Orthorhombic NbWSe4 from first principles

NbWSe4 was built from NbMoSe4 (Pmmn; itself made from MoSe2 by substitution) by rearranging the Nb and Mo atoms into a pattern of space group Pmma, then replacing Mo by W.

Method
Structure relaxed by r2SCAN+D3(BJ) in our DFT code. Relaxed separately: the hybrid HSE06+D3(BJ) (our DFT code), rVV10 (our DFT code) and BEEF-vdW (VASP).

Computing times, on virtual CPUs of a shared AMD EPYC server
Method | k-points | One run
r2SCAN+D3(BJ) (our DFT code) | 9×3×5 | 1.8 min on 1 CPU
rVV10 (our DFT code) | 9×3×5 | 76 s on 1 CPU
BEEF-vdW (VASP) | 9×3×5 | not given
r2SCAN+rVV10 (our DFT code) | 9×3×5 | 80 s on 1 CPU
HSE06+D3(BJ) (our DFT code) | 9×3×5 | 2.3 min on 8 CPUs
One run is the wall time to compute the 12-atom cell from scratch, at fixed geometry with those k-points, plus any analysis of its bands, orbitals and charges, which differs between methods.

HSE06+D3(BJ) (our DFT code): In tests on layered crystals, this functional made a layer's own lattice about 1% too small, and put the layers about 3% too close. HSE06+D3(BJ) tends to make a metal's bands too wide and its moments too large, so a GGA is often nearer to measurement. BEEF-vdW is a GGA with nonlocal correlation for dispersion forces, fitted with surface chemistry in mind. The density of states is a broadened average over interpolated bands, and can be 20% or more from the value at the Fermi level itself.

Structure
The crystal is orthorhombic, Pmma (No. 51), with a = 12.903 Å, b = 3.375 Å, c = 5.851 Å. Its sites are Se 4j (0.1179, 1/2, 0.164), 4i (0.1245, 0, 0.671); Nb 2e (1/4, 0, 0.323); W 2f (3/4, 1/2, 0.155).

Properties
Property | r2SCAN+D3(BJ) | HSE06+D3(BJ) | rVV10 | BEEF-vdW
Formation energy (eV/atom) | −0.791 | −0.790 | −0.621 | −0.652
Volume per atom (Å³) | 21.23 | 19.60 | 22.10 | 22.78
Bulk modulus (GPa) | 51 | n/a | 49 | n/a
Density of states within 0.4 eV of E_F (states/eV per atom) | 0.44 | 0.33 | 0.52 | 0.51
Shear modulus (GPa) | 32 | n/a | 27 | n/a

It has no band gap in r2SCAN+D3(BJ), and the states at the Fermi level are mainly Nb d, W d and Se p. It has none in HSE06+D3(BJ) either.

Stability
At 0 K, rVV10 finds no imaginary vibration at the zone centre.